Mg3TaIr4 (P4/mmm)

The starting structure is a calculated one from the Alexandria database (agm006060233).

Method
The geometry is from r2SCAN (our DFT code, 500 eV cutoff) under symmetry constraints. Values from PBEsol (our DFT code) follow a separate relaxation.

Computing times, on virtual CPUs of a shared AMD EPYC server
Method | k-points | One run
r2SCAN (our DFT code) | 9×9×6 | 59 s on 1 CPU
PBEsol (our DFT code) | 9×9×6 | 44 s on 1 CPU
LAK (VASP) | 9×9×6 | not given
HSE06 (our DFT code) | 7×7×5 | 58 s on 4 CPUs
RPA@r2SCAN (VASP) | n/a | not given
One run is the wall time to compute the 8-atom cell from scratch, at fixed geometry with those k-points, plus any analysis of its bands, orbitals and charges, which differs between methods. The RPA's time for a cell covers about twenty starts of its program, on the primitive cell and several k-meshes, which count as one run.

The resistivity is only the part that phonons cause in a perfect, ordered crystal, by the Boltzmann equation with harmonic phonons and no thermal expansion. In tests, half of 74 compounds measured 1.1 to 2 times r2SCAN's value, or 1.2 to 2.1 times PBEsol's, in part from their defects. A quarter measured more, carbides often several times as much, and a few about a third less than was computed. Spin-orbit coupling is left out, and can matter with Ir or Ta: in tests with Ta, W, Re, Ir and Pt, leaving it out put the resistivity 4 to 36% low. The mean over directions is the inverse of the mean conductivity, and is near a polycrystal's value.

Properties
Property | r2SCAN | PBEsol
Formation energy (eV/atom) | −0.617 | −0.492
Volume per atom (Å³) | 14.99 | 14.86
Resistivity from phonons at 300 K (mean over directions), in μΩ cm | 4.43 | 4.55
Bulk modulus (GPa) | n/a | 191

It has no band gap in r2SCAN. It has none in HSE06 either.

Stability
At 0 K, r2SCAN finds no imaginary vibration in a supercell of 144 atoms. The RPA's numerical error is about 5 meV per atom in a crystal with a clear gap and 15 in one without, or at times three times that, so it doesn't resolve smaller differences. In RPA@r2SCAN (VASP), at the r2SCAN geometry, this crystal's formation energy from the elements is −0.561 eV/atom.

Structure
The crystal is tetragonal (P4/mmm). Its primitive cell in JSON:
{"lattice_angstrom": [[4.3867, 0.0, 0.0], [0.0, 4.3867, 0.0], [0.0, 0.0, 6.2299]], "species": ["Mg", "Mg", "Mg", "Ta", "Ir", "Ir", "Ir", "Ir"], "fractional": [[0.0, 0.0, 0.0], [0.0, 0.0, 0.5], [0.5, 0.5, 0.0], [0.5, 0.5, 0.5], [0.0, 0.5, 0.253], [0.0, 0.5, 0.747], [0.5, 0.0, 0.253], [0.5, 0.0, 0.747]]}